Relaxed structures: Cd4SSe3

A uniaxial stress strained Cd4SSe3 along [010]. Positive strain is tensile. Indices refer to the conventional cell of the ordered crystal (Cm). On the hexagonal axes of the simpler crystal in which S and Se aren't told apart, [010] is of the type <11-20>. The atoms and the rest of the lattice relaxed, so that the only stress is the imposed one.

Cd4SSe3 (Cm), +1% uniaxial strain along [010], relaxed in PBEsol (GPAW):
{"group": "Cm", "cell": {"a": 15.653, "b": 4.294, "c": 7.324, "beta": 117.87}, "sites": [["Cd", "2a", 0.0004, 0.5, 0.1684], ["Cd", "2a", 0.2503, 0.5, 0.0925], ["Cd", "2a", 0.2556, 0, 0.5813], ["Cd", "2a", 0.4946, 0.5, 0.659], ["S", "2a", 0.3112, 0.5, 0.4799], ["Se", "2a", 0.06, 0.5, 0.8894], ["Se", "2a", 0.065, 0, 0.3967], ["Se", "2a", 0.3111, 0, 0.981]]}

Cd4SSe3 (Cm), +2% uniaxial strain along [010], relaxed in PBEsol (GPAW):
{"group": "Cm", "cell": {"a": 15.603, "b": 4.336, "c": 7.287, "beta": 117.78}, "sites": [["Cd", "2a", 0.0007, 0.5, 0.1682], ["Cd", "2a", 0.2505, 0.5, 0.0933], ["Cd", "2a", 0.256, 0, 0.5823], ["Cd", "2a", 0.4948, 0.5, 0.6587], ["S", "2a", 0.311, 0.5, 0.4823], ["Se", "2a", 0.0597, 0.5, 0.8862], ["Se", "2a", 0.0648, 0, 0.3936], ["Se", "2a", 0.3108, 0, 0.9836]]}

Cd4SSe3 (Cm), +3% uniaxial strain along [010], relaxed in PBEsol (GPAW):
{"group": "Cm", "cell": {"a": 15.551, "b": 4.379, "c": 7.249, "beta": 117.7}, "sites": [["Cd", "2a", 0.001, 0.5, 0.1679], ["Cd", "2a", 0.2507, 0.5, 0.0942], ["Cd", "2a", 0.2563, 0, 0.5834], ["Cd", "2a", 0.495, 0.5, 0.6584], ["S", "2a", 0.3107, 0.5, 0.4847], ["Se", "2a", 0.0594, 0.5, 0.883], ["Se", "2a", 0.0645, 0, 0.3904], ["Se", "2a", 0.3106, 0, 0.9862]]}

Cd4SSe3 (Cm), +3% uniaxial strain along [010], other dimensions held, relaxed in PBEsol (GPAW):
{"group": "Cm", "cell": {"a": 15.703, "b": 4.379, "c": 7.36, "beta": 117.95}, "sites": [["Cd", "2a", 0.0009, 0.5, 0.1684], ["Cd", "2a", 0.251, 0.5, 0.0935], ["Cd", "2a", 0.2558, 0, 0.5819], ["Cd", "2a", 0.4952, 0.5, 0.6597], ["S", "2a", 0.3109, 0.5, 0.4817], ["Se", "2a", 0.0596, 0.5, 0.8868], ["Se", "2a", 0.0642, 0, 0.3935], ["Se", "2a", 0.3106, 0, 0.9828]]}
